Relaxed structures: Mg2Zn3O5

A uniaxial stress strained Mg2Zn3O5 along [11-20]. Positive strain is tensile. Indices refer to the conventional cell of the ordered crystal (R-3m). On the cubic axes of the simpler crystal in which Mg and Zn aren't told apart, [11-20] is of the type <110>. The atoms and the rest of the lattice relaxed, so that the only stress is the imposed one.

Mg2Zn3O5 (R-3m), -1% uniaxial strain along [11-20], relaxed in PBE (VASP):
{"group": "C2/m", "cell": {"a": 5.289, "b": 3.013, "c": 12.578, "beta": 98.33}, "sites": [["Mg", "4i", 0.1994, 0, 0.5983], ["O", "2d", 0, 0.5, 0.5], ["O", "4i", 0.101, 0, 0.306], ["O", "4i", 0.2008, 0.5, 0.1016], ["Zn", "2a", 0, 0, 0], ["Zn", "4i", 0.0985, 0.5, 0.7969]]}

Mg2Zn3O5 (R-3m), +1% uniaxial strain along [11-20], relaxed in PBE (VASP):
{"group": "C2/m", "cell": {"a": 5.253, "b": 3.073, "c": 12.509, "beta": 97.77}, "sites": [["Mg", "4i", 0.1995, 0, 0.5985], ["O", "2d", 0, 0.5, 0.5], ["O", "4i", 0.1029, 0, 0.3057], ["O", "4i", 0.2002, 0.5, 0.1015], ["Zn", "2a", 0, 0, 0], ["Zn", "4i", 0.0995, 0.5, 0.7971]]}

Mg2Zn3O5 (R-3m), +2% uniaxial strain along [11-20], relaxed in PBE (VASP):
{"group": "C2/m", "cell": {"a": 5.235, "b": 3.104, "c": 12.477, "beta": 97.46}, "sites": [["Mg", "4i", 0.1994, 0, 0.5986], ["O", "2d", 0, 0.5, 0.5], ["O", "4i", 0.1041, 0, 0.3056], ["O", "4i", 0.1998, 0.5, 0.1014], ["Zn", "2a", 0, 0, 0], ["Zn", "4i", 0.0998, 0.5, 0.7973]]}

Mg2Zn3O5 (R-3m), +2% uniaxial strain along [11-20], other dimensions held, relaxed in PBE (VASP):
{"group": "C2/m", "cell": {"a": 5.271, "b": 3.104, "c": 12.543, "beta": 98.05}, "sites": [["Mg", "4i", 0.2001, 0, 0.5986], ["O", "2d", 0, 0.5, 0.5], ["O", "4i", 0.1021, 0, 0.3055], ["O", "4i", 0.1998, 0.5, 0.1014], ["Zn", "2a", 0, 0, 0], ["Zn", "4i", 0.1002, 0.5, 0.7973]]}
